Relaxed structures: SiO2

In SiO2, one Si atom in 12 (site 2 of 3) was replaced by Al, Ga or Ag. All runs used one cell of 36 atoms, in which the atoms and the lattice relaxed.

SiO2 (C2/m), relaxed in r2SCAN:
{"group": "C2/m", "cell": {"a": 10.443, "b": 15.095, "c": 8.944, "beta": 105.54}, "sites": [["O", "4e", 0.25, 0.25, 0], ["O", "4g", 0, 0.2751, 0], ["O", "4i", 0.1172, 0, 0.2711], ["O", "4i", 0.236, 0, 0.7051], ["O", "8j", 0.0583, 0.1234, 0.7129], ["O", "8j", 0.1535, 0.1629, 0.1954], ["O", "8j", 0.1789, 0.1233, 0.4881], ["O", "8j", 0.1887, 0.3358, 0.2281], ["Si", "8j", 0.0977, 0.1024, 0.3111], ["Si", "8j", 0.1479, 0.2559, 0.105], ["Si", "8j", 0.196, 0.1026, 0.6695]]}

Al substituting for Si (site 2 of 3) in SiO2 (C2/m), 1 in 12, spin-polarized, relaxed in r2SCAN:
36
Lattice="2.4294 0.012 -8.6625 -5.396 -7.619 -0.0027 -5.2358 7.5084 0.0199" pbc="T T T"
O -3.078 -3.489 -8.649
O -2.857 3.277 -8.637
Al -1.618 -3.672 -7.765
Si -1.565 3.673 -7.765
O -1.766 5.112 -7.053
O -1.738 -5.118 -6.812
O -1.451 -2.34 -6.673
O -1.36 2.562 -6.611
O -7.773 -0.065 -6.349
O -0.623 0.086 -6.161
O -4.24 -5.582 -6.094
O -4.137 5.604 -6.042
Si -2.572 5.995 -5.981
Si -2.693 -6.03 -5.917
Si -0.441 -1.476 -5.796
Si -0.372 1.629 -5.76
O -7.403 -1.877 -4.488
O -7.502 1.651 -4.351
O -0.803 -1.723 -4.242
O -0.653 1.796 -4.177
Si -7.759 -1.679 -2.921
Si -7.762 1.405 -2.777
O -3.915 5.576 -2.669
Si -5.487 5.93 -2.713
Si -5.63 -6.115 -2.644
O -7.474 -0.155 -2.465
O -4.065 -5.747 -2.435
O -0.477 -0.049 -2.267
O -6.848 -2.665 -2.052
O -6.755 2.327 -1.935
O -6.283 4.931 -1.757
O -6.553 -5.241 -1.671
Si -6.748 -3.817 -0.924
Si -6.561 3.577 -0.917
O -2.649 -3.744 -0.088
O -2.717 3.732 -0.07

Al substituting for Si (site 2 of 3) in SiO2 (C2/m), 1 in 12, spin-polarized, relaxed in PBEsol:
36
Lattice="2.4199 0.0143 -8.7216 -5.3705 -7.6488 0.0004 -5.2294 7.5507 0.0141" pbc="T T T"
Al -1.598 -3.695 -7.793
Si -1.555 3.697 -7.81
O -1.773 5.13 -7.083
O -6.946 2.395 -6.846
O -1.472 -2.359 -6.699
O -1.369 2.564 -6.666
O -7.751 -0.066 -6.412
O -0.645 0.082 -6.21
O -4.222 -5.607 -6.111
O -4.148 5.626 -6.05
Si -2.665 -6.067 -5.959
Si -2.579 6.027 -6.01
Si -0.468 -1.485 -5.823
Si -0.386 1.626 -5.798
O -7.357 -1.856 -4.512
O -7.446 1.64 -4.393
O -0.848 -1.706 -4.258
O -0.698 1.799 -4.212
Si -7.735 -1.661 -2.943
Si -7.732 1.423 -2.815
Si -5.618 -6.13 -2.675
O -3.923 5.613 -2.704
Si -5.498 5.984 -2.739
O -4.048 -5.751 -2.482
O -7.448 -0.137 -2.463
O -0.493 -0.034 -2.27
O -6.822 -2.655 -2.072
O -6.719 2.358 -1.978
O -6.291 4.979 -1.77
O -6.539 -5.244 -1.694
Si -6.704 -3.811 -0.942
Si -6.537 3.603 -0.943
O -5.44 -3.501 -0.025
O -5.244 3.284 -0.009
O -7.84 3.768 -0.048
O -2.681 3.778 -0.046

Ga substituting for Si (site 2 of 3) in SiO2 (C2/m), 1 in 12, spin-polarized, relaxed in r2SCAN:
36
Lattice="2.3643 -0.0232 -8.5832 -5.3331 -7.6799 -0.0547 -5.12 7.5308 0.0425" pbc="T T T"
O -3.457 -3.446 -8.357
O -3.122 3.246 -8.28
Ga -1.777 -3.647 -7.762
Si -1.673 3.643 -7.687
O -1.704 5.152 -7.091
O -1.478 -2.211 -6.702
O -6.739 2.38 -6.711
O -1.32 2.634 -6.476
O -7.588 -0.075 -6.368
O -4.138 -5.605 -6.005
Si -7.789 -1.642 -6.035
O -0.602 0.152 -6.042
O -4.029 5.668 -6.004
Si -0.445 -1.43 -5.774
Si -7.712 1.452 -5.845
Si -0.341 1.69 -5.628
O -7.175 -1.936 -4.565
O -7.253 1.553 -4.3
O -0.834 -1.774 -4.243
O -0.632 1.846 -4.041
Si -7.523 -1.76 -2.994
Si -7.498 1.245 -2.735
O -3.774 5.746 -2.736
Si -5.369 5.921 -2.705
Si -5.537 -6.26 -2.59
O -7.075 -0.296 -2.471
O -3.94 -6.076 -2.418
O -6.755 -2.89 -2.162
O -0.607 -0.119 -2.236
O -6.577 2.218 -1.848
O -6.002 4.812 -1.753
O -6.322 -5.371 -1.517
Si -6.787 -3.938 -0.928
Si -6.526 3.54 -0.908
O -2.888 -3.655 -0.468
O -2.957 3.587 -0.297

Ga substituting for Si (site 2 of 3) in SiO2 (C2/m), 1 in 12, spin-polarized, relaxed in PBEsol:
36
Lattice="2.3738 -0.0256 -8.6189 -5.3438 -7.7078 -0.054 -5.1305 7.5584 0.0475" pbc="T T T"
O -3.445 -3.466 -8.388
O -3.121 3.257 -8.315
Ga -1.759 -3.67 -7.781
Si -1.671 3.657 -7.712
O -1.7 5.17 -7.106
O -1.482 -2.217 -6.74
O -6.735 2.374 -6.736
O -1.328 2.637 -6.499
O -7.599 -0.081 -6.389
O -0.602 0.15 -6.078
O -4.142 -5.62 -6.033
Si -7.803 -1.652 -6.043
O -4.036 5.675 -6.006
Si -7.72 1.455 -5.867
Si -0.451 -1.442 -5.802
Si -0.336 1.689 -5.654
O -7.17 -1.942 -4.571
O -0.857 -1.769 -4.261
O -7.258 1.554 -4.313
O -0.639 1.846 -4.063
Si -7.539 -1.762 -2.999
Si -7.513 1.253 -2.742
O -3.785 5.76 -2.75
Si -5.386 5.946 -2.718
Si -5.549 -6.282 -2.605
O -7.088 -0.294 -2.465
O -3.948 -6.086 -2.425
O -6.761 -2.891 -2.161
O -0.612 -0.118 -2.238
O -6.577 2.225 -1.858
O -6.023 4.833 -1.763
O -6.349 -5.391 -1.533
Si -6.793 -3.95 -0.927
Si -6.542 3.554 -0.91
O -2.899 -3.676 -0.476
O -2.958 3.607 -0.289

Ag substituting for Si (site 2 of 3) in SiO2 (C2/m), 1 in 12, spin-polarized, relaxed in r2SCAN:
36
Lattice="2.4446 -0.0004 -7.9142 -5.6997 -7.6729 -0.0941 -5.4951 7.5333 -0.0335" pbc="T T T"
O -5.441 3.502 -7.483
O -3.781 -3.233 -7.403
Ag -1.872 -3.685 -7.302
Si -1.795 3.546 -7.22
O -2.192 -5.58 -7.019
O -2.134 5.048 -6.732
O -1.602 -1.953 -6.438
O -8.577 -0.196 -6.145
O -1.527 2.588 -5.955
Si -3.097 -6.156 -5.786
O -4.603 -5.558 -5.757
O -0.534 0.138 -5.766
O -4.497 5.492 -5.677
Si -2.941 5.917 -5.658
Si -0.463 -1.421 -5.392
Si -0.411 1.669 -5.276
O -7.94 1.664 -4.365
O -8.005 -1.981 -4.291
O -0.803 -1.653 -3.828
O -0.687 1.738 -3.7
Si -8.184 1.416 -2.775
Si -8.253 -1.679 -2.722
O -7.875 -0.132 -2.419
Si -5.805 -6.163 -2.312
O -4.226 -5.833 -2.343
O -4.119 5.682 -2.3
Si -5.715 5.994 -2.342
O -7.255 2.451 -1.98
O -7.254 -2.616 -1.883
O -0.415 -0.017 -1.771
O -6.56 4.96 -1.44
O -6.503 -5.12 -1.329
Si -6.842 3.482 -0.8
Si -7.122 -3.756 -0.735
O -5.448 2.947 -0.179
O -2.922 3.58 -0.198

Ag substituting for Si (site 2 of 3) in SiO2 (C2/m), 1 in 12, spin-polarized, relaxed in PBEsol:
36
Lattice="2.4449 -0.0025 -7.9082 -5.6784 -7.7236 -0.0893 -5.4796 7.5867 -0.0265" pbc="T T T"
O -5.45 3.471 -7.48
O -3.765 -3.243 -7.347
Ag -1.869 -3.721 -7.172
Si -1.779 3.58 -7.201
O -2.17 -5.637 -7.046
O -2.099 5.092 -6.713
O -1.613 -1.926 -6.481
O -8.57 -0.207 -6.146
O -1.521 2.604 -5.944
Si -3.061 -6.212 -5.8
O -0.491 0.152 -5.761
O -4.56 -5.565 -5.73
O -4.499 5.493 -5.702
Si -2.945 5.956 -5.651
Si -0.478 -1.426 -5.422
Si -0.393 1.683 -5.264
O -7.857 1.64 -4.37
O -7.989 -1.989 -4.269
O -0.802 -1.661 -3.84
O -0.717 1.766 -3.689
Si -8.132 1.407 -2.777
Si -8.217 -1.678 -2.692
O -4.199 -5.909 -2.368
O -7.799 -0.135 -2.383
Si -5.785 -6.211 -2.305
O -4.108 5.741 -2.257
Si -5.713 6.05 -2.338
O -7.223 2.48 -1.99
O -7.2 -2.626 -1.865
O -0.449 -0.014 -1.762
O -6.57 5.01 -1.434
O -6.449 -5.146 -1.306
Si -6.835 3.52 -0.803
Si -7.078 -3.778 -0.72
O -5.44 2.986 -0.17
O -2.908 3.602 -0.201
